Relaxed structures: GaAlSb2

Films of GaAlSb2 with (11-20) faces were cut to different thicknesses. Each has the bulk's composition, and bare surfaces. Indices refer to the conventional cell of the ordered crystal (R3m). On the cubic axes of the simpler crystal in which Al and Ga aren't told apart, (11-20) is of the type {110}. The in-plane lattice was held at the bulk's, and all atoms relaxed.

The (11-20) surface of GaAlSb2 (R3m), 11.0 Å film, relaxed in PBE:
20
Lattice="7.6147 -0.0001 0 -2.5413 7.183 0 0 0 21.7899" pbc="T T F"
Sb 6.408 0.852 6.23
Sb 1.344 4.44 6.246
Al -0.975 3.382 7.05
Ga 1.544 6.987 7.016
Al 7.469 0.106 8.609
Ga 2.403 3.679 8.625
Sb 2.411 0.981 8.711
Sb 4.948 4.586 8.705
Ga 3.716 0.063 10.895
Sb 6.267 0.96 10.895
Al 6.236 3.667 10.895
Sb 1.183 4.544 10.895
Sb 2.411 0.981 13.079
Sb 4.948 4.586 13.085
Al 7.469 0.106 13.181
Ga 2.403 3.679 13.165
Al -0.975 3.382 14.74
Ga 1.544 6.987 14.774
Sb 1.344 4.44 15.544
Sb 6.408 0.852 15.559

The (11-20) surface of GaAlSb2 (R3m), 13.2 Å film, relaxed in PBE:
24
Lattice="7.6147 -0.0001 0 -2.5413 7.183 0 0 0 23.9873" pbc="T T F"
Sb 6.411 0.849 6.21
Sb 1.351 4.435 6.236
Ga 1.557 6.978 7.028
Al -0.96 3.37 7.062
Al 7.494 0.088 8.571
Ga 2.43 3.661 8.598
Sb 2.431 0.967 8.74
Sb 4.971 4.571 8.737
Sb 6.272 0.954 10.835
Sb 1.193 4.539 10.848
Ga 3.731 0.053 10.94
Al 6.255 3.653 10.941
Al 7.525 0.061 13.047
Ga 2.461 3.644 13.047
Sb 2.463 0.947 13.139
Sb 5.002 4.546 13.152
Sb 6.242 0.98 15.25
Sb 1.16 4.559 15.247
Ga 3.701 0.07 15.39
Al 6.223 3.68 15.416
Al -2.23 6.962 16.925
Ga 2.827 3.387 16.959
Sb 2.621 0.844 17.751
Sb 5.141 4.44 17.777
